Relaxed structures: ZnTe

One point defect at a time was put into strained ZnTe: Zn vacancy; Te vacancy. The perfect cell has 36 atoms. Its lattice was held, and the atoms relaxed.

ZnTe (P63mc), under +1% of biaxial strain in the (0001) plane, relaxed in PBE (VASP):
{"group": "P6_3mc", "cell": {"a": 4.403, "c": 7.14}, "sites": [["Te", "2b", "1/3", "2/3", 0.6245], ["Zn", "2b", "1/3", "2/3", 0.0004]]}

A neutral Zn vacancy in ZnTe (P63mc), under +1% of biaxial strain in the (0001) plane, 36-atom cell, spin-polarized, relaxed in PBE (VASP):
{"group": "R3m", "cell": {"a": 13.21, "c": 21.419}, "sites": [["Te", "3a", 0, 0, 0.3184], ["Te", "3a", 0, 0, 0.6526], ["Te", "3a", 0, 0, 0.9942], ["Te", "9b", 0.1071, 0.2143, 0.1512], ["Te", "9b", 0.1108, 0.5554, 0.4857], ["Te", "9b", 0.111, 0.2219, 0.4861], ["Te", "18c", 0.0006, 0.3348, 0.6527], ["Zn", "3a", 0, 0, 0.4437], ["Zn", "3a", 0, 0, 0.7779], ["Zn", "9b", 0.1068, 0.2136, 0.9448], ["Zn", "9b", 0.1094, 0.5547, 0.9415], ["Zn", "9b", 0.1102, 0.5551, 0.2785], ["Zn", "18c", 0.0021, 0.3383, 0.7788]]}

A neutral Te vacancy in ZnTe (P63mc), under +1% of biaxial strain in the (0001) plane, 36-atom cell, relaxed in PBE (VASP):
35
Lattice="0 7.6266 7.1397 6.6048 3.8133 -7.1397 -6.6048 3.8133 -7.1397" pbc="T T T"
Te 2.2 6.421 -11.61
Te -0.105 10.124 -11.594
Te -2.215 8.939 -8.223
Te 4.39 5.233 -8.072
Te -4.414 5.119 -7.973
Te -0.016 5.119 -7.973
Te 2.155 8.996 -8.026
Te -0.146 12.806 -7.885
Zn -2.215 6.55 -7.155
Zn -0.113 10.195 -7.167
Zn 2.182 6.469 -7.122
Zn 4.39 4.373 -4.649
Te -0.025 2.607 -4.47
Te 2.28 6.31 -4.454
Te -2.215 6.366 -4.469
Te -4.453 10.069 -4.439
Te 0.023 10.069 -4.439
Te 4.39 10.195 -4.436
Zn -4.467 5.181 -3.563
Zn 0.037 5.181 -3.563
Zn 2.282 8.833 -3.459
Zn -2.215 8.882 -3.504
Zn 0.48 12.411 -3.372
Te 0.02 5.183 -0.886
Te -2.215 8.928 -0.843
Te 2.321 8.993 -0.745
Zn -0.007 2.656 0.018
Zn -2.215 6.371 0.012
Zn 2.288 6.381 -0.027
Zn -4.465 10.156 -0.023
Zn 0.035 10.156 -0.023
Zn 4.39 10.476 0.488
Zn -2.215 8.94 3.552
Zn -0.107 5.02 3.68
Zn 1.694 8.598 3.767
